Relaxed structures: Bi2SSeTe

Biaxial strain was applied to Bi2SSeTe in the (0001) plane. Positive strain is tensile. The atoms and the rest of the lattice relaxed, so that the only stress is the imposed one.

Bi2SSeTe (R3m), -1% biaxial strain in the (0001) plane, relaxed in PBE+D3(BJ) (VASP):
{"group": "R3m", "cell": {"a": 4.13, "c": 28.984}, "sites": [["Bi", "3a", 0, 0, 0.3962], ["Bi", "3a", 0, 0, 0.6067], ["S", "3a", 0, 0, 0.0026], ["Se", "3a", 0, 0, 0.7845], ["Te", "3a", 0, 0, 0.2099]]}

Bi2SSeTe (R3m), -0.5% biaxial strain in the (0001) plane, relaxed in PBE+D3(BJ) (VASP):
{"group": "R3m", "cell": {"a": 4.15, "c": 28.827}, "sites": [["Bi", "3a", 0, 0, 0.3933], ["Bi", "3a", 0, 0, 0.6038], ["S", "3a", 0, 0, 0.9974], ["Se", "3a", 0, 0, 0.2155], ["Te", "3a", 0, 0, 0.7901]]}

Bi2SSeTe (R3m), +0.5% biaxial strain in the (0001) plane, relaxed in PBE+D3(BJ) (VASP):
{"group": "R3m", "cell": {"a": 4.192, "c": 28.501}, "sites": [["Bi", "3a", 0, 0, 0.3963], ["Bi", "3a", 0, 0, 0.6067], ["S", "3a", 0, 0, 0.0027], ["Se", "3a", 0, 0, 0.7845], ["Te", "3a", 0, 0, 0.2098]]}

Bi2SSeTe (R3m), +1% biaxial strain in the (0001) plane, relaxed in PBE+D3(BJ) (VASP):
{"group": "R3m", "cell": {"a": 4.213, "c": 28.335}, "sites": [["Bi", "3a", 0, 0, 0.3933], ["Bi", "3a", 0, 0, 0.6037], ["S", "3a", 0, 0, 0.9973], ["Se", "3a", 0, 0, 0.2155], ["Te", "3a", 0, 0, 0.7902]]}

Bi2SSeTe (R3m), +1% biaxial strain in the (0001) plane, other dimensions held, relaxed in PBE+D3(BJ) (VASP):
{"group": "R3m", "cell": {"a": 4.213, "c": 28.665}, "sites": [["Bi", "3a", 0, 0, 0.3929], ["Bi", "3a", 0, 0, 0.604], ["S", "3a", 0, 0, 0.9974], ["Se", "3a", 0, 0, 0.2164], ["Te", "3a", 0, 0, 0.7893]]}
